Computed properties of HfTiNbSi6 (Imm2)

The starting structure is that of TiSi2 (Immm), with 1/3 of the Ti replaced by Nb and 1/3 of the Ti replaced by Hf in one ordered arrangement.

Method
Our DFT code relaxed the cell in r2SCAN, with our DFT code's soft PAW datasets, plane waves to 500 eV, Gaussian smearing of 0.1 eV. That geometry also served for the hybrid HSE06 (our DFT code). A copy was also relaxed with PBEsol (our DFT code) and the machine-learned potential PET-OMat-S.

Computing times, on virtual CPUs of a shared AMD EPYC server
Method | k-points | One run
r2SCAN (our DFT code) | 10×10×10 | 3.1 min on 1 CPU
r2SCAN (VASP) | 10×10×10 | not given
PBEsol (our DFT code) | 10×10×10 | 2 min on 1 CPU
MS-B86bl (VASP) | 10×10×10 | not given
r2SCAN+SOC (our DFT code) | 10×10×10 | 3.6 min on 4 CPUs
HSE06 (our DFT code) | 10×10×10 | 1.7 min on 16 CPUs
PET-OMat-S | n/a | under 1 s on 1 CPU
One run is the wall time to compute the 9-atom cell from scratch, at fixed geometry with those k-points, plus any analysis of its bands, orbitals and charges, which differs between methods.

The relaxed crystal lies within 0.1 Å of the higher symmetry I4mm. In a test of crystals so near a higher symmetry, about one in twenty had stopped over 1 meV per atom short of its minimum. HSE06 tends to make a metal's bands too wide and its moments too large, so a GGA is often nearer to measurement. The density of states is a broadened average over interpolated bands, and can be 20% or more from the value at the Fermi level itself.

Properties
Property | r2SCAN | HSE06 | PBEsol | PET-OMat-S
Formation energy (eV/atom) | −0.342 | n/a | −0.487 | −0.378
Volume per atom (Å³) | 14.91 | n/a | 14.73 | 15.14
Bulk modulus (GPa) | n/a | n/a | n/a | 137
Density of states at E_F (states/eV per atom) | 0.49 | 0.41 | 0.57 | n/a
Highest phonon at Γ (cm⁻¹) | n/a | n/a | 339 | 329

It has no band gap in r2SCAN. It has none in HSE06 either.

Stability
At 0 K, PET-OMat-S finds no imaginary vibration in a supercell of 36 atoms.

Structure
The crystal is orthorhombic (Imm2). Its primitive cell in POSCAR format:
HfTiNbSi6
1.0
-3.2809 0 0
0 3.2142 0
1.6405 -1.6071 -12.7234
Si Ti Nb Hf
6 1 1 1
Direct
0.1098 0.1098 0.2196
0.218 0.218 0.436
0.7669 0.7669 0.5337
0.8986 0.8986 0.7972
0.4483 0.4483 0.8966
0.5582 0.5582 0.1164
0.6642 0.6642 0.3284
0.0028 0.0028 0.0056
0.3333 0.3333 0.6665